Relaxed structures from a DFT study of Fe on In's site in ZnInGaO4 (R3m); ordered model, neutral

They can include metastable forms, forms that only their symmetry keeps from distorting, and reference structures, such as a clean host or a free molecule. Many lattices were held, and may come from another functional.

A supercell with the defect (1 Fe, 9 Ga, 8 In, 36 O and 9 Zn atoms, net moment 5 μB), relaxed in r2SCAN:
63
Lattice="-4.9757 -8.6182 0 -9.9514 0 0 3.3171 -3.8303 -8.603" pbc="T T T"
Zn -6.631 -3.828 -8.597
O -1.669 -10.51 -8.059
O -0.005 -7.657 -8.051
O -4.961 -4.807 -8.059
O -1.659 -4.793 -8.051
O 1.645 -4.794 -8.053
O -8.293 -10.532 -8.049
O -4.964 -10.525 -8.049
O -6.623 -7.653 -8.049
O -3.322 -7.662 -8.022
O -6.634 -3.831 -6.184
Ga -11.614 -10.548 -6.065
Ga -8.296 -10.536 -6.072
Ga -4.971 -10.534 -6.072
O -9.959 -9.582 -6.077
O -6.635 -9.577 -6.086
O -3.312 -9.583 -6.056
Ga -9.955 -7.661 -6.076
Ga -6.632 -7.657 -6.072
Ga -3.319 -7.662 -6.063
O -8.293 -6.702 -6.077
O -4.978 -6.697 -6.056
O -1.66 -6.705 -6.083
Ga -8.282 -4.782 -6.068
Ga -4.989 -4.785 -6.065
Ga -1.66 -4.792 -6.076
O -3.325 -3.836 -6.078
O 0.001 -3.832 -6.077
O -9.95 -7.663 -4.119
O -6.636 -7.66 -4.106
O -3.32 -7.663 -4.11
O -1.66 -4.786 -4.119
O -8.205 -4.737 -4.112
O -5.068 -4.73 -4.105
O -6.631 -2.025 -4.105
O -3.319 -1.917 -4.109
O 0 -1.917 -4.106
In -13.253 -9.6 -3.054
In -9.966 -9.599 -3.058
In -11.609 -6.703 -3.052
In -8.281 -6.677 -3.061
In -4.988 -6.677 -3.054
In -9.924 -3.834 -3.061
In -3.344 -3.832 -3.057
In -6.632 -9.574 -3.023
Fe -6.631 -3.829 -3.021
O -11.606 -8.627 -1.996
O -8.302 -8.61 -1.99
O -4.963 -8.611 -1.98
O -9.941 -5.739 -1.993
O -3.322 -5.738 -1.996
O -6.637 -5.625 -2.019
O -8.191 -2.936 -2.02
O -5.07 -2.928 -2.012
O -1.656 -2.885 -1.989
Zn -11.611 -8.622 -0.017
Zn -8.293 -8.615 -0.015
Zn -9.945 -5.74 -0.012
Zn -6.632 -5.724 -0.042
Zn -3.322 -5.742 -0.017
Zn -8.274 -2.88 -0.043
Zn -4.992 -2.881 -0.032
Zn -1.657 -2.872 -0.015

A supercell with the defect (1 Fe, 25 Ga, 24 In, 100 O and 25 Zn atoms, net moment 5 μB), relaxed in r2SCAN:
175
Lattice="-8.2929 -4.7879 8.603 0 9.5758 8.603 -8.2929 4.7879 -8.603" pbc="T T T"
Zn -8.293 4.788 -8.598
O -8.293 4.788 -6.182
Ga -9.938 3.838 -6.068
Ga -6.648 3.838 -6.068
Ga -8.293 6.687 -6.068
O -9.855 3.886 -4.111
O -6.731 3.886 -4.111
O -8.293 6.591 -4.111
In -13.262 1.919 -3.052
In -3.323 1.919 -3.052
In -9.934 1.951 -3.06
In -6.652 1.951 -3.06
In -11.57 4.785 -3.06
In -5.016 4.785 -3.06
In -9.929 7.627 -3.06
In -6.657 7.627 -3.06
In -8.293 10.526 -3.052
Fe -8.293 4.788 -3.019
O -11.595 2.881 -1.993
O -4.99 2.881 -1.993
O -8.293 2.997 -2.015
O -9.844 5.683 -2.015
O -6.741 5.683 -2.015
O -8.293 8.601 -1.993
Zn -9.95 0.008 -0.011
Zn -6.636 0.009 -0.011
Zn -11.605 2.876 -0.015
Zn -8.293 2.896 -0.038
Zn -4.98 2.876 -0.015
Zn -13.26 5.743 -0.011
Zn -9.931 5.734 -0.038
Zn -6.654 5.734 -0.038
Zn -3.325 5.743 -0.011
Zn -11.604 8.613 -0.011
Zn -8.293 8.613 -0.015
Zn -4.982 8.613 -0.011
O -13.265 1.917 0.555
O -9.94 1.927 0.551
O -6.645 1.927 0.551
O -3.321 1.917 0.555
O -11.594 4.792 0.551
O -8.293 4.788 0.581
O -4.991 4.792 0.551
O -9.947 7.645 0.551
O -6.639 7.645 0.551
O -8.293 10.529 0.555
Ga -11.614 -0.955 2.527
Ga -8.293 -0.954 2.53
Ga -4.972 -0.955 2.527
O -13.278 -0.002 2.525
O -9.954 0.004 2.512
O -6.632 0.004 2.512
O -3.308 -0.002 2.525
Ga -13.272 1.913 2.528
Ga -9.95 1.918 2.529
Ga -6.636 1.918 2.529
Ga -3.313 1.913 2.528
O -14.934 2.866 2.525
O -11.613 2.871 2.513
O -8.293 2.872 2.533
O -4.972 2.871 2.513
O -1.652 2.866 2.525
Ga -14.927 4.784 2.528
Ga -11.607 4.788 2.529
Ga -8.293 4.788 2.542
Ga -4.979 4.788 2.529
Ga -1.658 4.784 2.528
O -13.266 5.741 2.512
O -9.952 5.746 2.532
O -6.633 5.746 2.532
O -3.319 5.741 2.512
Ga -13.266 7.659 2.53
Ga -9.949 7.658 2.529
Ga -6.636 7.658 2.529
Ga -3.32 7.659 2.53
O -11.605 8.619 2.512
O -8.293 8.622 2.513
O -4.98 8.619 2.512
Ga -11.606 10.536 2.528
Ga -8.293 10.538 2.528
Ga -4.979 10.536 2.528
O -9.949 11.5 2.525
O -6.637 11.5 2.525
O -11.626 -0.955 4.481
O -8.293 -0.955 4.484
O -4.96 -0.955 4.481
O -13.278 1.91 4.488
O -9.958 1.914 4.488
O -6.627 1.914 4.488
O -3.307 1.909 4.488
O -14.932 4.773 4.481
O -11.614 4.782 4.488
O -8.293 4.788 4.495
O -4.971 4.782 4.488
O -1.653 4.773 4.481
O -13.266 7.659 4.484
O -9.949 7.667 4.488
O -6.637 7.667 4.488
O -3.319 7.659 4.484
O -11.6 10.546 4.481
O -8.293 10.545 4.488
O -4.986 10.546 4.481
In -8.293 -2.872 5.558
In -9.962 0.001 5.557
In -6.624 0.001 5.557
In -11.618 2.868 5.565
In -8.293 2.87 5.561
In -4.968 2.868 5.565
In -13.273 5.736 5.557
In -9.954 5.747 5.561
In -6.632 5.747 5.561
In -3.313 5.736 5.557
In -14.927 8.618 5.558
In -11.604 8.627 5.557
In -8.293 8.627 5.565
In -4.981 8.627 5.557
In -1.659 8.618 5.558
O -9.958 -1.914 6.614
O -6.627 -1.914 6.614
O -11.637 0.949 6.618
O -4.948 0.949 6.618
O -8.293 0.952 6.621
O -13.29 3.811 6.618
O -9.956 3.828 6.623
O -6.63 3.828 6.623
O -3.296 3.811 6.618
O -14.93 6.696 6.614
O -11.614 6.706 6.621
O -8.293 6.708 6.623
O -4.971 6.706 6.621
O -1.656 6.696 6.614
O -13.264 9.581 6.614
O -9.946 9.604 6.618
O -6.64 9.604 6.618
O -3.322 9.581 6.614
Zn -9.951 -1.916 8.588
Zn -6.635 -1.916 8.588
Zn -8.293 0.954 8.595
Zn -9.953 3.829 8.597
Zn -6.632 3.829 8.597
Zn -14.927 6.704 8.588
Zn -11.613 6.705 8.595
Zn -8.293 6.705 8.597
Zn -4.972 6.705 8.595
Zn -1.658 6.704 8.588
Zn -13.269 9.576 8.588
Zn -3.317 9.576 8.588
O -8.293 -2.857 9.152
O -9.957 -0.002 9.159
O -6.628 -0.002 9.159
O -11.614 2.87 9.16
O -8.293 2.871 9.159
O -4.971 2.87 9.16
O -13.273 5.741 9.159
O -9.953 5.747 9.159
O -6.632 5.747 9.159
O -3.313 5.741 9.159
O -14.914 8.611 9.152
O -11.609 8.624 9.159
O -8.293 8.623 9.16
O -4.977 8.624 9.159
O -1.672 8.611 9.151
O -8.293 0.955 11.112
Ga -8.293 2.872 11.131
O -9.953 3.829 11.114
O -6.633 3.829 11.114
Ga -9.952 5.746 11.131
Ga -6.633 5.746 11.131
O -11.612 6.704 11.112
O -8.293 6.705 11.114
O -4.974 6.704 11.112
O -8.293 2.871 13.085
O -9.952 5.746 13.085
O -6.633 5.746 13.085
O -8.293 4.788 15.226

A supercell with the defect (1 Fe, 9 Ga, 8 In, 36 O and 9 Zn atoms, net moment 5 μB), relaxed in HSE06:
63
Lattice="-4.9688 -8.6062 0 -9.9376 0 0 3.3125 -3.825 -8.6122" pbc="T T T"
O -1.666 -10.498 -8.061
O -0.005 -7.646 -8.052
O -4.957 -4.798 -8.061
O -1.656 -4.786 -8.052
O 1.645 -4.786 -8.054
O -8.281 -10.517 -8.05
O -4.958 -10.511 -8.05
O -3.317 -7.651 -8.023
O -6.614 -7.643 -8.049
O -6.624 -3.825 -6.174
Ga -11.597 -10.533 -6.071
Ga -8.285 -10.521 -6.075
Ga -4.964 -10.52 -6.075
O -9.946 -9.568 -6.078
O -6.626 -9.564 -6.085
O -3.307 -9.57 -6.058
Ga -3.314 -7.651 -6.067
Ga -9.941 -7.65 -6.079
Ga -6.623 -7.646 -6.075
O -8.282 -6.692 -6.077
O -4.972 -6.687 -6.058
O -1.657 -6.695 -6.081
Ga -8.271 -4.775 -6.071
Ga -4.982 -4.778 -6.071
Ga -1.658 -4.785 -6.079
O -3.321 -3.831 -6.078
O 0.002 -3.828 -6.077
O -9.935 -7.653 -4.121
O -3.316 -7.652 -4.113
O -6.627 -7.649 -4.109
O -1.657 -4.778 -4.121
O -8.195 -4.731 -4.113
O -5.059 -4.725 -4.107
O -6.622 -2.019 -4.107
O -3.315 -1.914 -4.112
O 0 -1.915 -4.109
In -13.235 -9.586 -3.063
In -9.951 -9.585 -3.065
In -11.592 -6.693 -3.063
In -8.27 -6.67 -3.068
In -4.981 -6.669 -3.063
In -9.911 -3.828 -3.068
In -3.338 -3.826 -3.065
In -6.623 -9.562 -3.037
Fe -6.622 -3.824 -3.044
O -11.59 -8.614 -2.011
O -8.289 -8.599 -2.003
O -4.958 -8.6 -1.996
O -9.927 -5.732 -2.008
O -3.317 -5.73 -2.011
O -6.627 -5.622 -2.033
O -8.183 -2.928 -2.033
O -5.06 -2.922 -2.026
O -1.654 -2.879 -2.003
Zn -11.594 -8.61 -0.023
Zn -8.281 -8.604 -0.021
Zn -4.966 -8.603 -0.004
Zn -9.932 -5.733 -0.018
Zn -6.623 -5.716 -0.048
Zn -3.317 -5.734 -0.023
Zn -8.263 -2.876 -0.048
Zn -4.985 -2.877 -0.038
Zn -1.655 -2.868 -0.02

A supercell with the defect (1 Fe, 9 Ga, 8 In, 36 O and 9 Zn atoms, net moment 5 μB), relaxed in PBEsol:
63
Lattice="-4.9748 -8.6167 0 -9.9497 0 0 3.3166 -3.8296 -8.5971" pbc="T T T"
Zn -6.63 -3.826 -8.591
O -1.668 -10.507 -8.055
O -0.005 -7.655 -8.051
O -4.96 -4.806 -8.055
O -1.658 -4.791 -8.051
O 1.644 -4.794 -8.05
O -8.291 -10.529 -8.048
O -4.964 -10.524 -8.048
O -6.622 -7.652 -8.048
O -3.321 -7.66 -8.022
O -6.633 -3.831 -6.187
Ga -11.611 -10.546 -6.057
Ga -8.294 -10.534 -6.07
Ga -4.97 -10.532 -6.07
O -9.956 -9.58 -6.076
O -6.633 -9.575 -6.083
O -3.313 -9.581 -6.055
Ga -9.953 -7.66 -6.074
Ga -6.631 -7.656 -6.069
Ga -3.318 -7.661 -6.061
O -8.291 -6.703 -6.075
O -4.978 -6.697 -6.054
O -1.66 -6.704 -6.085
Ga -8.281 -4.782 -6.061
Ga -4.988 -4.784 -6.057
Ga -1.66 -4.791 -6.075
O -3.324 -3.834 -6.076
O 0 -3.831 -6.075
O -9.949 -7.662 -4.117
O -6.634 -7.658 -4.101
O -3.319 -7.661 -4.108
O -1.66 -4.786 -4.117
O -8.206 -4.737 -4.108
O -5.067 -4.73 -4.1
O -6.63 -2.025 -4.1
O -3.318 -1.916 -4.105
O 0 -1.917 -4.101
In -13.249 -9.598 -3.054
In -9.965 -9.597 -3.058
In -11.607 -6.702 -3.051
In -8.281 -6.675 -3.062
In -4.987 -6.675 -3.054
In -9.922 -3.835 -3.063
In -3.344 -3.832 -3.058
In -6.63 -9.573 -3.018
Fe -6.63 -3.828 -2.991
O -11.604 -8.626 -1.995
O -8.302 -8.607 -1.99
O -4.961 -8.609 -1.979
O -9.939 -5.739 -1.993
O -3.322 -5.737 -1.995
O -6.637 -5.619 -2.016
O -8.186 -2.939 -2.017
O -5.071 -2.929 -2.009
O -1.655 -2.886 -1.99
Zn -11.609 -8.62 -0.017
Zn -8.291 -8.614 -0.018
Zn -9.944 -5.739 -0.014
Zn -6.63 -5.724 -0.041
Zn -3.322 -5.741 -0.017
Zn -8.274 -2.877 -0.042
Zn -4.99 -2.88 -0.032
Zn -1.657 -2.871 -0.018
